Relaxed structures: Bi2Sb2Se3TeS2

Sheets with different numbers of (001) layers were taken from layered Bi2Sb2Se3TeS2, stacked as in the bulk. Indices refer to the conventional cell of the ordered crystal (Pm). Each sheet stands free in vacuum, and its atoms and in-plane lattice relaxed.

A sheet of Bi2Sb2Se3TeS2 (Pm), 1 layer, relaxed in PBE+D3(BJ) (VASP):
10
Lattice="7.013 0 0 0 4.0531 0 0 0 20.2051" pbc="T T F"
Te 5.926 2.027 6.457
S 2.263 0 7.052
Bi 4.684 0 8.304
Sb 1.176 2.027 8.446
S 0.01 0 10.206
Se 3.493 2.027 10.232
Sb 5.89 2.027 12.017
Bi 2.292 0 12.106
Se 4.769 0 13.575
Se 1.056 2.027 13.704

A sheet of Bi2Sb2Se3TeS2 (Pm), 2 layers, relaxed in PBE+D3(BJ) (VASP):
20
Lattice="7.0246 0 0 0 4.0603 0 0 0 29.7137" pbc="T T F"
Te 5.929 2.03 6.439
S 2.27 0 7.027
Bi 4.69 0 8.284
Sb 1.185 2.03 8.408
S 0.019 0 10.167
Se 3.488 2.03 10.212
Sb 5.913 2.03 11.94
Bi 2.29 0 12.09
Se 4.802 0 13.511
Se 1.037 2.03 13.684
Te 3.595 2.03 16.018
S 6.961 0 16.587
Bi 2.346 0 17.858
Sb 5.874 2.03 17.988
S 4.709 0 19.738
Se 1.159 2.03 19.782
Bi 6.981 0 21.647
Sb 3.564 2.03 21.555
Se 2.446 0 23.108
Se 5.743 2.03 23.24
